Relaxed structures: SnSi4C5

One point defect at a time was put into SnSi4C5: Si vacancy (site 1 of 4); Sn interstitial; F interstitial. The perfect cell has 30 atoms. Its lattice was held, and the atoms relaxed.

A neutral Si vacancy (site 1 of 4) in SnSi4C5 (P3m1), 30-atom cell, spin-polarized, relaxed in PBEsol (VASP):
{"group": "P31m", "cell": {"a": 5.499, "c": 13.062}, "sites": [["C", "1a", 0, 0, 0.5754], ["C", "1a", 0, 0, 0.9637], ["C", "2b", "1/3", "2/3", 0.5627], ["C", "2b", "1/3", "2/3", 0.9523], ["C", "3c", 0, 0.3294, 0.3287], ["C", "3c", 0, 0.5952, 0.7513], ["C", "3c", 0, 0.6653, 0.1419], ["Si", "2b", "1/3", "2/3", 0.8096], ["Si", "3c", 0, 0.3309, 0.1872], ["Si", "3c", 0, 0.6582, 0.613], ["Si", "3c", 0, 0.6665, 0.9957], ["Sn", "1a", 0, 0, 0.4056], ["Sn", "2b", "1/3", "2/3", 0.3985]]}

A neutral Sn interstitial in SnSi4C5 (P3m1), 30-atom cell, relaxed in PBEsol (VASP):
31
Lattice="0 -5.4988 0 4.7621 2.7494 0 0 0 13.0618" pbc="T T T"
C 0.052 -3.565 1.803
C 3.133 -3.557 1.8
C 1.589 -0.871 1.802
Si 1.594 -4.576 2.395
Si 3.238 -1.702 2.361
Si 4.695 1.04 2.358
C 3.308 -1.651 4.16
C 1.599 0.854 4.245
C 4.611 1.087 4.159
Sn 1.579 -2.646 4.475
Sn 4.732 -2.658 5.256
Sn 3.21 0.088 5.295
Sn 1.611 -2.282 6.966
C 3.879 -2.57 7.205
C 3.672 0.054 7.464
C 1.525 -4.159 7.808
Si 4.587 -1.248 8.218
Si 1.901 -0.324 8.221
Si 3.316 1.628 8.226
C 1.649 -0.828 10.008
C 4.726 -0.917 10.054
C 3.274 1.848 10.054
Si 1.62 -2.721 10.505
Si 0.05 -5.465 10.65
Si 3.217 0.035 10.677
C 1.606 -2.675 12.377
C 0.026 -5.438 12.49
C 3.197 0.07 12.51
Si 0.047 -3.589 13.02
Si 3.17 -3.583 13.019
Si 1.605 -0.865 13.024

A neutral F interstitial in SnSi4C5 (P3m1), 30-atom cell, spin-polarized, relaxed in PBEsol (VASP):
{"group": "P31m", "cell": {"a": 5.499, "c": 13.062}, "sites": [["C", "1a", 0, 0, 0.1383], ["C", "1a", 0, 0, 0.7596], ["C", "2b", "1/3", "2/3", 0.1392], ["C", "2b", "1/3", "2/3", 0.7631], ["C", "3c", 0, 0.3328, 0.9508], ["C", "3c", 0, 0.3515, 0.575], ["C", "3c", 0, 0.6764, 0.3243], ["F", "1a", 0, 0, 0.4718], ["Si", "1a", 0, 0, 0.6131], ["Si", "1a", 0, 0, 0.9947], ["Si", "2b", "1/3", "2/3", 0.619], ["Si", "2b", "1/3", "2/3", 0.9948], ["Si", "3c", 0, 0.3326, 0.8062], ["Si", "3c", 0, 0.6673, 0.1838], ["Sn", "3c", 0, 0.3489, 0.4022]]}
